Tetragonal Sr2Zn3Ga4Sn from first principles

Sr2Zn3Ga4Sn was built from Sr2Zn3Ga4Si (P-4m2) by replacing Si by Sn.

Method
Structure relaxed by r2SCAN in the program VASP. Relaxed separately: the machine-learned potential PET-MAD-S 1.6.

Computing times, on virtual CPUs of a shared Intel Xeon server
Method | k-points | One run
r2SCAN (VASP) | 7×7×3 | not given
r2SCAN (GPAW) | 7×7×3 | 3.3 min on 4 CPUs
mBEEF (VASP) | 7×7×3 | not given
PET-MAD-S 1.6 | n/a | under 1 s on 1 CPU
One run is the wall time to compute the 10-atom cell from scratch, at fixed geometry with those k-points, plus any analysis of its bands, orbitals and charges, which differs between methods.

The density of states is a broadened average over interpolated bands, and can be 20% or more from the value at the Fermi level itself.

Structure
The crystal is tetragonal (P-4m2). Its primitive cell in extended XYZ format, in Å:
10
Lattice="-4.3762 0 0 0 -4.3762 0 0 0 11.1061" pbc="T T T"
Sn -2.188 -2.188 0
Zn 0 0 0
Zn 0 -2.188 6.96
Zn -2.188 0 4.146
Ga -2.188 -2.188 5.553
Ga 0 0 5.553
Ga 0 -2.188 9.46
Ga -2.188 0 1.646
Sr 0 -2.188 2.884
Sr -2.188 0 8.222

Properties
Property | r2SCAN | PET-MAD-S 1.6
Formation energy (eV/atom) | −0.403 | −0.415
Volume per atom (Å³) | 21.27 | 21.28
Density of states at E_F (states/eV per atom) | 0.32 | n/a

It has no band gap in r2SCAN.

Stability
At 0 K, PET-MAD-S 1.6 finds it unstable against strain.